Trigonal SnBiVTe4 from first principles

This crystal was modelled from SnBiSbTe4 (R3m; itself made from SnSb2Te4 by substitution) by replacing Sb by V.

Method
rev-vdW-DF2: plane-wave DFT (VASP), gave the structure

Computing times, on virtual CPUs of a shared server
Method | k-points | One run
rev-vdW-DF2 (VASP) | 9×9×9 | 3.9 min on 8 CPUs
One run is the wall time to compute the 7-atom cell from scratch, at fixed geometry with those k-points, plus any analysis of its bands, orbitals and charges, which differs between methods.

The density of states is a broadened average over interpolated bands, and can be 20% or more from the value at the Fermi level itself. The spins were started parallel, and another order may lie lower.

Structure
The crystal is trigonal (R3m). Its primitive cell in extended XYZ format, in Å:
7
Lattice="2.1205 3.6729 0 -4.2411 0 0 0 -2.4486 13.5479" pbc="T T T"
Sn -2.121 1.224 13.377
V -2.121 -1.224 9.752
Te -2.121 1.224 8.444
Te 0 0 5.726
Te -2.121 1.224 1.677
Te 0 0 11.274
Bi 0 2.449 3.942

Properties
Method | Formation energy (eV/atom) | Spin moment per atom (μB) | Volume per atom (Å³) | Density of states at E_F (states/eV per atom)
rev-vdW-DF2 | −0.193 | 0.30 | 30.15 | 0.51

It has no band gap in rev-vdW-DF2, and the states at the Fermi level are mainly V d.